Orthorhombic Zn3Pb5O8 from first principles

Zn3Pb5O8 was derived from Cd3Sn5O8 (Imm2; itself made from SnO by substitution) by replacing Sn by Pb, then replacing Cd by Zn.

How was it computed?
The geometry is from PBEsol (VASP, 520 eV cutoff) under symmetry constraints. Values from the machine-learned potential SevenNet-0 follow a separate relaxation.

Computing times, on virtual CPUs of a shared server
Method | k-points | One run
PBEsol (VASP) | 5×5×5 | 3.6 min on 8 CPUs
SevenNet-0 | n/a | under 1 s on 1 CPU
One run is the wall time to compute the 16-atom cell from scratch, at fixed geometry with those k-points, plus any analysis of its bands, orbitals and charges, which differs between methods.

A machine-learned potential finds that this structure, once disturbed, distorts and gains at least 9 meV per atom. Spin-orbit coupling is left out of the properties listed below, though the crystal holds Pb. In PBEsol, the conduction edge lies off the points of symmetry and was only roughly located, which at times puts the electron mass 10% or more off.

Where are the atoms?
The crystal is orthorhombic, Imm2 (No. 44), with a = 5.623 Å, b = 5.663 Å, c = 18.999 Å. Its sites are O 8e (0.250, 0.245, 0.2504), 8e (0.254, 0.254, 0.4941); Zn 2a (0, 0, 0.9742), 2b (1/2, 0, 0.2651), 2a (0, 0, 0.2357); Pb 2b (0, 1/2, 0.3127), 2a (0, 0, 0.4325), 2b (0, 1/2, 0.0569), 2a (0, 0, 0.6885), 2b (1/2, 0, 0.0564). Zn has 4 O at 1.99 to 2.00 Å; Pb has 4 O at 2.32 to 2.34 Å.

What does the calculation predict?
Property | PBEsol | SevenNet-0
Band gap (eV) | 1.59 | n/a
Formation energy (eV/atom) | −1.122 | −1.142
Volume per atom (Å³) | 18.90 | 22.72
Harmonic-mean electron mass (m_e) | 0.512 | n/a

In PBEsol the gap is nearly direct; the valence edge is mainly O p.

What is known of its stability?
At 0 K, SevenNet-0 finds it unstable against strain.